Relaxed structures: CaNiF6

In CaNiF6, one F atom in 24 was replaced by O or Cl. All runs used one cell of 32 atoms, in which the atoms and the lattice relaxed.

CaNiF6 (R-3), relaxed in HSE06:
{"group": "R-3", "cell": {"a": 5.244, "c": 13.938}, "sites": [["Ca", "3a", 0, 0, 0], ["F", "18f", 0.0133, 0.7325, 0.5732], ["Ni", "3b", 0, 0, 0.5]]}

CaNiF6 (R-3), relaxed in PBEsol:
{"group": "R-3", "cell": {"a": 5.094, "c": 13.906}, "sites": [["Ca", "3a", 0, 0, 0], ["F", "18f", 0.0108, 0.2895, 0.4257], ["Ni", "3b", 0, 0, 0.5]]}

CaNiF6 (R-3), relaxed in r2SCAN+rVV10:
{"group": "R-3", "cell": {"a": 4.948, "c": 13.931}, "sites": [["Ca", "3a", 0, 0, 0], ["F", "18f", 0.028, 0.6355, 0.0927], ["Ni", "3b", 0, 0, 0.5]]}

O substituting for F in CaNiF6 (R-3), 1 in 24, spin-polarized, relaxed in HSE06:
32
Lattice="-0.0238 6.069 4.6256 -5.217 -3.0488 4.669 5.2221 -3.08 4.6556" pbc="T T T"
F -1.209 -1.622 3.336
F 1.943 -0.229 3.345
F -0.839 1.815 3.325
Ca 0.013 -3.011 4.68
Ca -2.584 1.359 4.721
F 3.355 -3.432 5.942
F 0.779 1.16 5.891
F -2 3.221 5.92
F 1.158 4.641 5.918
F -1.825 -3.331 5.987
F -4.609 -1.289 5.958
F 0.754 -1.33 6.031
F -1.443 -0.052 5.976
F 3.729 0.033 5.954
Ni -2.607 -4.55 6.993
Ni 0.063 -0.021 6.998
Ni 5.168 -0.048 6.972
F -1.179 -4.627 8.026
F 1.911 -3.369 7.977
F -3.834 -0.092 8.005
O 1.526 0.021 7.987
F 4.511 1.228 7.992
F -0.601 1.285 7.993
F -3.441 3.295 7.954
F 1.806 3.353 7.96
F -0.659 -1.201 8.101
Ca -2.586 -1.51 9.284
Ca 5.167 2.991 9.27
F 0.733 -1.886 10.625
F -1.961 0.247 10.597
F 1.128 1.491 10.553
Ni 2.557 1.423 11.587

O substituting for F in CaNiF6 (R-3), 1 in 24, spin-polarized, relaxed in PBEsol:
32
Lattice="0 5.8889 4.5885 -5.0628 -2.9955 4.6541 5.0356 -2.9812 4.6347" pbc="T T T"
F -1.136 -1.484 3.333
F 1.747 -0.215 3.344
F -0.724 1.643 3.335
Ca 0.01 -2.922 4.67
Ca -2.537 1.293 4.667
F 3.141 -3.259 5.885
F -1.854 -3.151 5.946
F -4.35 -1.284 5.912
F -1.4 -0.141 5.918
F 3.519 -0.091 5.936
F 0.721 1.246 5.885
F -1.794 3.093 5.86
F 1.083 4.395 5.861
F 0.866 -1.27 5.982
Ni 4.985 -0.053 6.941
Ni -2.541 -4.437 6.97
Ni 0.091 -0.012 6.982
F 1.68 -3.309 7.933
F -3.252 3.057 7.909
F 1.843 3.164 7.931
F -1.102 -4.386 8.015
F -3.651 -0.017 7.972
O 1.493 0.125 7.989
F -0.725 1.235 7.971
F 4.23 1.175 7.975
F -0.572 -1.28 8.052
Ca -2.494 -1.497 9.247
Ca 5.001 2.907 9.204
F -1.763 0.222 10.534
F 1.031 1.29 10.451
F 0.591 -1.769 10.555
Ni 2.465 1.347 11.506

O substituting for F in CaNiF6 (R-3), 1 in 24, spin-polarized, relaxed in r2SCAN:
32
Lattice="0.0121 5.8293 4.6049 -5.0159 -2.9796 4.6758 4.9929 -2.9537 4.6681" pbc="T T T"
F -1.121 -1.448 3.341
F -0.686 1.619 3.333
F 1.685 -0.216 3.355
Ca 4.955 -2.94 4.65
Ca -0.002 -2.899 4.706
Ca -2.486 1.251 4.692
F 3.095 -3.219 5.93
F -4.264 -1.265 5.941
F 0.705 1.229 5.916
F -1.742 3.056 5.891
F 1.064 4.322 5.896
F -1.874 -3.116 5.986
F 0.903 -1.269 6.022
F -1.383 -0.206 5.953
F 3.504 -0.105 5.97
Ni -2.534 -4.406 7.01
Ni 0.096 -0.034 7.011
Ni 4.96 -0.041 6.979
F -3.191 3 7.938
F 1.641 -3.294 7.976
F -3.597 0.006 8.002
O 1.516 0.13 8.031
F -0.724 1.194 8.009
F 4.185 1.169 8.008
F 1.844 3.117 7.968
F -1.102 -4.323 8.055
F -0.533 -1.303 8.089
Ca -2.462 -1.496 9.286
F 1.025 1.243 10.517
F 0.593 -1.735 10.621
F -1.722 0.21 10.599
Ni 2.456 1.322 11.566

O substituting for F in CaNiF6 (R-3), 1 in 24, spin-polarized, relaxed in r2SCAN+rVV10:
32
Lattice="0.036 5.7211 4.5716 -4.9374 -2.9536 4.6529 4.9111 -2.8984 4.6606" pbc="T T T"
Ni 2.412 -1.406 2.333
F -1.094 -1.382 3.326
F -0.615 1.561 3.313
F 1.574 -0.224 3.35
Ca 4.879 -2.864 4.644
Ca -0.025 -2.851 4.707
Ca -2.421 1.194 4.656
F -1.641 2.985 5.842
F 3.012 -3.135 5.905
F -4.112 -1.245 5.902
F -1.34 -0.282 5.915
F 3.46 -0.14 5.943
F 0.691 1.227 5.897
F 1.026 4.184 5.859
F -1.91 -3.051 5.961
F 0.968 -1.26 6.002
Ni 0.12 -0.053 6.986
Ni 4.908 -0.023 6.955
F 1.555 -3.259 7.946
F -3.084 2.884 7.886
F 1.842 3.011 7.933
F -1.101 -4.22 8.033
F -3.496 0.042 7.963
O 1.523 0.153 8.019
F -0.748 1.144 7.978
F 4.09 1.159 7.977
F -0.475 -1.344 8.055
Ca -2.41 -1.506 9.228
F -1.646 0.177 10.546
F 1.01 1.156 10.458
F 0.577 -1.673 10.575
Ni 2.436 1.279 11.505

Cl substituting for F in CaNiF6 (R-3), 1 in 24, relaxed in HSE06:
32
Lattice="-0.0239 6.1125 4.6097 -5.2568 -3.0741 4.6566 5.3315 -3.144 4.6936" pbc="T T T"
Ni -2.599 -1.494 2.349
F -0.834 1.892 3.203
F -1.141 -1.638 3.338
F 1.988 -0.293 3.382
Ca 2.604 1.447 4.683
Ca -2.316 1.34 4.833
F 0.415 0.994 5.632
F 4.059 0.104 5.835
F -4.53 -1.286 5.935
F -2.025 3.328 5.906
F 1.174 4.687 5.915
F -1.805 -3.463 6.022
F 3.527 -3.452 6.007
F 0.599 -1.469 6.065
F -1.655 -0.363 6.067
Ni -0.1 -0.105 6.946
Ni -5.183 0.012 6.929
Ni 2.586 4.534 6.961
F -0.804 1.285 7.804
Cl 1.746 0.262 7.934
F 1.741 3.343 7.943
F 4.741 1.239 7.968
F -3.413 3.425 7.989
F -1.23 -4.808 8.051
F 2.156 -3.344 8.087
F -3.839 -0.156 8.06
F -0.667 -1.179 8.225
Ca 0.087 -6.175 9.34
Ca -0.046 2.938 9.279
F -2.05 0.168 10.591
F 1.061 -1.945 10.697
F 1.235 1.625 10.69

Cl substituting for F in CaNiF6 (R-3), 1 in 24, relaxed in PBEsol:
32
Lattice="0.0246 5.9528 4.5629 -5.1249 -3.0471 4.6253 5.1832 -3.0519 4.688" pbc="T T T"
Ni -2.538 -1.45 2.341
F -0.729 1.762 3.169
F -1.051 -1.489 3.328
F 1.78 -0.304 3.397
Ca 2.542 1.404 4.656
Ca -2.161 1.25 4.827
F 0.36 0.985 5.592
F 3.959 0.021 5.759
F -1.83 3.249 5.831
F 1.114 4.481 5.83
F -4.255 -1.302 5.886
F -1.848 -3.298 5.995
F 3.342 -3.257 5.967
F 0.708 -1.486 6.015
F -1.618 -0.511 6.032
Ni -0.072 -0.167 6.921
Ni -5.007 -0.026 6.866
Ni 2.535 4.422 6.899
F -0.863 1.19 7.785
Cl 1.756 0.277 7.915
F 4.533 1.242 7.915
F 1.766 3.132 7.851
F -1.191 -4.636 8.029
F -3.669 -0.094 8.035
F -3.201 3.244 7.959
F 1.99 -3.241 8.09
F -0.581 -1.289 8.2
Ca -0.036 2.828 9.204
Ca 0.062 -6.029 9.305
F -1.855 0.144 10.467
F 1.036 -1.831 10.626
F 1.164 1.489 10.64

Cl substituting for F in CaNiF6 (R-3), 1 in 24, relaxed in r2SCAN:
32
Lattice="0.0625 5.9026 4.5696 -5.0999 -3.0606 4.6405 5.1413 -3.0122 4.7201" pbc="T T T"
Ni 2.478 -1.498 2.352
Ni -2.525 -1.444 2.354
F -0.659 1.743 3.177
F -1.041 -1.455 3.34
F 1.731 -0.266 3.383
Ca 2.526 1.389 4.702
Ca -2.101 1.222 4.832
F 0.335 0.954 5.623
F 3.967 0.022 5.802
F -4.179 -1.321 5.91
F -1.761 3.219 5.858
F 1.127 4.421 5.85
F -1.877 -3.293 6.007
F 3.293 -3.205 6.013
F 0.718 -1.508 6.025
F -1.604 -0.573 6.041
Ni -0.082 -0.216 6.94
Ni -4.933 -0.055 6.886
F -0.896 1.124 7.801
F 4.533 1.257 7.948
F 1.791 3.134 7.897
F -3.597 -0.106 8.047
Cl 1.743 0.252 7.95
F -3.125 3.193 7.98
F -1.205 -4.574 8.062
F 1.947 -3.21 8.134
F -0.584 -1.348 8.201
Ca -0.027 2.76 9.215
Ca 0.044 -5.981 9.354
F -1.805 0.109 10.532
F 1.049 -1.817 10.676
F 1.176 1.457 10.701

Cl substituting for F in CaNiF6 (R-3), 1 in 24, relaxed in r2SCAN+rVV10:
32
Lattice="0.1333 5.7655 4.5319 -5.0194 -3.0685 4.624 5.0442 -2.9291 4.7464" pbc="T T T"
F -0.553 1.666 3.17
F -1.029 -1.378 3.342
F 1.613 -0.247 3.368
Ca 2.52 1.363 4.674
Ca -2.013 1.126 4.798
F 0.375 0.936 5.641
F 3.917 -0.021 5.81
F -1.625 3.114 5.821
F 1.142 4.249 5.81
F -4.011 -1.357 5.881
F -1.911 -3.25 5.988
F 3.168 -3.096 6.034
F 0.825 -1.513 5.998
F -1.514 -0.665 5.998
Ni -4.804 -0.114 6.849
Ni -0.024 -0.27 6.931
Ni 2.546 4.305 6.891
Ni 2.535 -4.367 7.097
F -0.89 1.028 7.799
F 4.446 1.265 7.949
F -2.983 3.039 7.943
F 1.842 3.021 7.876
F -3.463 -0.104 8
Cl 1.762 0.225 7.98
F -1.204 -4.465 8.068
F 1.819 -3.15 8.155
F -0.515 -1.44 8.158
Ca 0.012 2.669 9.178
Ca 0.011 -5.884 9.382
F -1.66 0.024 10.505
F 1.029 -1.773 10.652
F 1.167 1.349 10.692
